CuNi5O8 (F-43m)

This crystal was built from Ni3O4 (I41/amd; itself made from Mn3O4 by substitution) by replacing 16.7% of the Ni by Cu in an ordered pattern.

Structure relaxed by PBEsol in the program VASP. Relaxed separately: the machine-learned potential SevenNet-0.

Computing times, on virtual CPUs of a shared server
Method | k-points | One run
PBEsol (VASP) | 8×8×8 | 3 min on 2 CPUs
SevenNet-0 | n/a | under 1 s on 1 CPU
One run is the wall time to compute the 14-atom cell from scratch, at fixed geometry with those k-points, plus any analysis of its bands, orbitals and charges, which differs between methods.

The density of states is a broadened average over interpolated bands, and can be 20% or more from the value at the Fermi level itself. The properties listed below are for a state with no moment on Ni.

Property | Method and value
Formation energy (eV/atom) | PBEsol gives −0.881
Volume per atom (Å³) | PBEsol gives 9.30, SevenNet-0 gives 10.22
Density of states within 0.4 eV of E_F (states/eV per atom) | PBEsol gives 0.57

It has no band gap in PBEsol, and the states at the Fermi level are mainly Ni d.

At 0 K, SevenNet-0 finds almost no stiffness against one strain. Its PBEsol energy of mixing from Ni3O4 and Cu3O4 in the Fd-3m structure is −51 meV/atom.

Cubic, F-43m (No. 216), with a = 8.046 Å
O 16e (0.114, 0.114, 0.386), 16e (0.138, 0.138, 0.862)
Cu 4a (0, 0, 0)
Ni 4c (1/4, 1/4, 1/4), 16e (0.125, 0.125, 0.625)